Computed properties of Ga5Al2P7 (Imm2)

This crystal was built from Ga5Al2N7 (Imm2; itself made from GaN by substitution) by replacing N by P.

The geometry is from r2SCAN (VASP, 520 eV cutoff) under symmetry constraints. Single-point runs followed with the hybrid HSE06 (VASP). Values from PBEsol (VASP) and the machine-learned potential PET-OMat-S follow a separate relaxation.

Computing times, on virtual CPUs of a shared Intel Xeon server
Method | k-points | One run
r2SCAN (VASP) | 7×7×7 | 2.9 min on 12 CPUs
PBEsol (VASP) | 7×7×7 | 4.1 min on 4 CPUs
MS0 (VASP) | 7×7×7 | 3.3 min on 12 CPUs
HSE06 (VASP) | 4×4×4 | 29 min on 16 CPUs
PET-OMat-S | n/a | under 1 s on 1 CPU
One run is the wall time to compute the 14-atom cell from scratch, at fixed geometry with those k-points, plus any analysis of its bands, orbitals and charges, which differs between methods.

The formation energy's elemental references include orthorhombic P.

Property | Method and value
Band gap (eV) | r2SCAN gives 1.84, HSE06 gives 2.25, PBEsol gives 1.42
Formation energy (eV/atom) | r2SCAN gives −0.585, PBEsol gives −0.452, PET-OMat-S gives −0.480
Volume per atom (Å³) | r2SCAN gives 20.32, PBEsol gives 20.21, PET-OMat-S gives 20.87
Bulk modulus (GPa) | PET-OMat-S gives 77
Harmonic-mean hole mass (m_e) | r2SCAN gives 0.33, PBEsol gives 0.25

In r2SCAN the gap is direct; the valence edge is mainly P p; the conduction edge is mainly Ga p and P s.

At 0 K, PET-OMat-S finds no imaginary vibration in a supercell of 56 atoms.

data_Ga5Al2P7
_symmetry_space_group_name_H-M 'Imm2'
_symmetry_Int_Tables_number 44
_cell_length_a 3.86
_cell_length_b 27.01
_cell_length_c 5.457
_cell_angle_alpha 90
_cell_angle_beta 90
_cell_angle_gamma 90
loop_
_atom_site_label
_atom_site_fract_x
_atom_site_fract_y
_atom_site_fract_z
P1 0 0.2858 0.2497
P2 0 0.1427 0.25
P3 0 0.4288 0.2504
P4 0 0 0.2502
Al1 0 0.2142 0.9997
Ga1 0 0.3575 0
Ga2 0 0.0713 0.0001
Ga3 0.5 0 0.4999

Al has 4 P at 2.36 to 2.37 Å; Ga has 4 P at 2.36 to 2.37 Å.